Relaxed structures: BaCaNi4Ge2

In BaCaNi4Ge2, one Ni atom in 16 (6-fold site) was replaced by Mn, Cu or Pt. All runs used one cell of 32 atoms, in which the atoms and the lattice relaxed.

BaCaNi4Ge2 (P-6m2), relaxed in HSE06:
{"group": "P-6m2", "cell": {"a": 4.108, "c": 10.351}, "sites": [["Ba", "1a", 0, 0, 0], ["Ca", "1d", "1/3", "2/3", 0.5], ["Ge", "2i", "2/3", "1/3", 0.2672], ["Ni", "2g", 0, 0, 0.2991], ["Ni", "2h", "1/3", "2/3", 0.2311]]}

BaCaNi4Ge2 (P-6m2), relaxed in HSEsol:
{"group": "P-6m2", "cell": {"a": 4.064, "c": 10.223}, "sites": [["Ba", "1a", 0, 0, 0], ["Ca", "1d", "1/3", "2/3", 0.5], ["Ge", "2i", "2/3", "1/3", 0.2672], ["Ni", "2g", 0, 0, 0.2993], ["Ni", "2h", "1/3", "2/3", 0.2308]]}

Mn substituting for Ni (6-fold site) in BaCaNi4Ge2 (P-6m2), 1 in 16, spin-polarized, relaxed in r2SCAN:
{"group": "P3m1", "cell": {"a": 8.223, "c": 10.497}, "sites": [["Ba", "1a", 0, 0, 0.9909], ["Ba", "3d", 0.0008, 0.5004, 0.998], ["Ca", "1c", "2/3", "1/3", 0.4971], ["Ca", "3d", 0.1735, 0.347, 0.5068], ["Ge", "1b", "1/3", "2/3", 0.2755], ["Ge", "1b", "1/3", "2/3", 0.7368], ["Ge", "3d", 0.332, 0.166, 0.7305], ["Ge", "3d", 0.3443, 0.1722, 0.2589], ["Mn", "1a", 0, 0, 0.3097], ["Ni", "1a", 0, 0, 0.6896], ["Ni", "1c", "2/3", "1/3", 0.226], ["Ni", "1c", "2/3", "1/3", 0.7629], ["Ni", "3d", 0.0001, 0.5, 0.7031], ["Ni", "3d", 0.0036, 0.5018, 0.2977], ["Ni", "3d", 0.1641, 0.3282, 0.2401], ["Ni", "3d", 0.166, 0.332, 0.7689]]}

Mn substituting for Ni (6-fold site) in BaCaNi4Ge2 (P-6m2), 1 in 16, spin-polarized, relaxed in PBEsol:
{"group": "P3m1", "cell": {"a": 8.18, "c": 10.326}, "sites": [["Ba", "1a", 0, 0, 0.9906], ["Ba", "3d", 0.5, 0.0001, 0.9995], ["Ca", "1c", "2/3", "1/3", 0.5001], ["Ca", "3d", 0.1708, 0.3417, 0.5034], ["Ge", "1b", "1/3", "2/3", 0.2671], ["Ge", "1b", "1/3", "2/3", 0.736], ["Ge", "3d", 0.3327, 0.1663, 0.7317], ["Ge", "3d", 0.3427, 0.1713, 0.2659], ["Mn", "1a", 0, 0, 0.2989], ["Ni", "1a", 0, 0, 0.6922], ["Ni", "1c", "2/3", "1/3", 0.2314], ["Ni", "1c", "2/3", "1/3", 0.7677], ["Ni", "3d", 0.0001, 0.5, 0.7024], ["Ni", "3d", 0.0045, 0.5023, 0.2984], ["Ni", "3d", 0.1638, 0.3275, 0.2345], ["Ni", "3d", 0.1663, 0.3325, 0.7695]]}

Cu substituting for Ni (6-fold site) in BaCaNi4Ge2 (P-6m2), 1 in 16, relaxed in r2SCAN:
{"group": "P3m1", "cell": {"a": 8.196, "c": 10.471}, "sites": [["Ba", "1a", 0, 0, 0.9981], ["Ba", "3d", 0.0008, 0.5004, 0.9992], ["Ca", "1c", "2/3", "1/3", 0.4976], ["Ca", "3d", 0.1696, 0.3393, 0.5029], ["Cu", "1a", 0, 0, 0.3068], ["Ge", "1b", "1/3", "2/3", 0.2725], ["Ge", "1b", "1/3", "2/3", 0.7341], ["Ge", "3d", 0.3327, 0.1664, 0.7316], ["Ge", "3d", 0.3376, 0.1688, 0.262], ["Ni", "1a", 0, 0, 0.698], ["Ni", "1c", "2/3", "1/3", 0.2269], ["Ni", "1c", "2/3", "1/3", 0.7641], ["Ni", "3d", 0.0001, 0.5, 0.2991], ["Ni", "3d", 0.0001, 0.5, 0.7016], ["Ni", "3d", 0.1663, 0.3327, 0.2369], ["Ni", "3d", 0.1664, 0.3328, 0.7673]]}

Cu substituting for Ni (6-fold site) in BaCaNi4Ge2 (P-6m2), 1 in 16, relaxed in PBEsol:
{"group": "P3m1", "cell": {"a": 8.156, "c": 10.33}, "sites": [["Ba", "1a", 0, 0, 0.9984], ["Ba", "3d", 0.0007, 0.5003, 0.9993], ["Ca", "1c", "2/3", "1/3", 0.4978], ["Ca", "3d", 0.1698, 0.3396, 0.5027], ["Cu", "1a", 0, 0, 0.3086], ["Ge", "1b", "1/3", "2/3", 0.2715], ["Ge", "1b", "1/3", "2/3", 0.735], ["Ge", "3d", 0.3328, 0.1664, 0.7323], ["Ge", "3d", 0.3373, 0.1686, 0.2613], ["Ni", "1a", 0, 0, 0.6971], ["Ni", "1c", "2/3", "1/3", 0.2254], ["Ni", "1c", "2/3", "1/3", 0.7665], ["Ni", "3d", 0.0001, 0.5, 0.7009], ["Ni", "3d", 0.1662, 0.3323, 0.2346], ["Ni", "3d", 0.1664, 0.3328, 0.7693], ["Ni", "3d", 0.5, 0, 0.2996]]}

Pt substituting for Ni (6-fold site) in BaCaNi4Ge2 (P-6m2), 1 in 16, relaxed in r2SCAN:
{"group": "P3m1", "cell": {"a": 8.231, "c": 10.467}, "sites": [["Ba", "1a", 0, 0, 0.0007], ["Ba", "3d", 0.0004, 0.5002, 0.9991], ["Ca", "1c", "2/3", "1/3", 0.5003], ["Ca", "3d", 0.1673, 0.3345, 0.5004], ["Ge", "1b", "1/3", "2/3", 0.2631], ["Ge", "1b", "1/3", "2/3", 0.732], ["Ge", "3d", 0.3336, 0.1668, 0.7333], ["Ge", "3d", 0.3422, 0.1711, 0.266], ["Ni", "1a", 0, 0, 0.705], ["Ni", "1c", "2/3", "1/3", 0.2337], ["Ni", "1c", "2/3", "1/3", 0.7652], ["Ni", "3d", 0.0017, 0.5009, 0.2967], ["Ni", "3d", 0.1667, 0.3334, 0.7657], ["Ni", "3d", 0.1687, 0.3374, 0.2313], ["Ni", "3d", 0.5, 0, 0.7017], ["Pt", "1a", 0, 0, 0.3168]]}

Pt substituting for Ni (6-fold site) in BaCaNi4Ge2 (P-6m2), 1 in 16, relaxed in PBEsol:
{"group": "P3m1", "cell": {"a": 8.191, "c": 10.325}, "sites": [["Ba", "1a", 0, 0, 0.0004], ["Ba", "3d", 0.0004, 0.5002, 0.9992], ["Ca", "1c", "2/3", "1/3", 0.5003], ["Ca", "3d", 0.1678, 0.3357, 0.5006], ["Ge", "1b", "1/3", "2/3", 0.2628], ["Ge", "1b", "1/3", "2/3", 0.7332], ["Ge", "3d", 0.3334, 0.1667, 0.7339], ["Ge", "3d", 0.3417, 0.1709, 0.2652], ["Ni", "1a", 0, 0, 0.7029], ["Ni", "1c", "2/3", "1/3", 0.2316], ["Ni", "1c", "2/3", "1/3", 0.767], ["Ni", "3d", 0.0018, 0.5009, 0.2975], ["Ni", "3d", 0.1666, 0.3332, 0.7679], ["Ni", "3d", 0.1685, 0.337, 0.229], ["Ni", "3d", 0.5, 0, 0.7014], ["Pt", "1a", 0, 0, 0.3181]]}

Pt substituting for Ni (6-fold site) in BaCaNi4Ge2 (P-6m2), 1 in 16, relaxed in HSE06:
{"group": "P3m1", "cell": {"a": 8.256, "c": 10.38}, "sites": [["Ba", "1a", 0, 0, 0.9971], ["Ba", "3d", 0.0006, 0.5003, 0.9991], ["Ca", "1c", "2/3", "1/3", 0.5019], ["Ca", "3d", 0.1671, 0.3343, 0.5004], ["Ge", "1b", "1/3", "2/3", 0.2603], ["Ge", "1b", "1/3", "2/3", 0.7316], ["Ge", "3d", 0.3332, 0.1666, 0.7339], ["Ge", "3d", 0.3428, 0.1714, 0.2676], ["Ni", "1a", 0, 0, 0.703], ["Ni", "1c", "2/3", "1/3", 0.2333], ["Ni", "1c", "2/3", "1/3", 0.7686], ["Ni", "3d", 0.0018, 0.5009, 0.2977], ["Ni", "3d", 0.1668, 0.3336, 0.7685], ["Ni", "3d", 0.1685, 0.337, 0.2286], ["Ni", "3d", 0.5002, 0.0003, 0.7014], ["Pt", "1a", 0, 0, 0.3122]]}

Pt substituting for Ni (6-fold site) in BaCaNi4Ge2 (P-6m2), 1 in 16, relaxed in HSEsol:
{"group": "P3m1", "cell": {"a": 8.17, "c": 10.248}, "sites": [["Ba", "1a", 0, 0, 0.9969], ["Ba", "3d", 0.0006, 0.5003, 0.9992], ["Ca", "1c", "2/3", "1/3", 0.502], ["Ca", "3d", 0.1676, 0.3352, 0.5006], ["Ge", "1b", "1/3", "2/3", 0.2601], ["Ge", "1b", "1/3", "2/3", 0.7319], ["Ge", "3d", 0.3332, 0.1666, 0.7339], ["Ge", "3d", 0.3429, 0.1715, 0.2672], ["Ni", "1a", 0, 0, 0.7021], ["Ni", "1c", "2/3", "1/3", 0.2332], ["Ni", "1c", "2/3", "1/3", 0.7688], ["Ni", "3d", 0.002, 0.501, 0.2976], ["Ni", "3d", 0.1667, 0.3335, 0.7688], ["Ni", "3d", 0.1683, 0.3367, 0.2282], ["Ni", "3d", 0.5002, 0.0003, 0.7016], ["Pt", "1a", 0, 0, 0.3136]]}
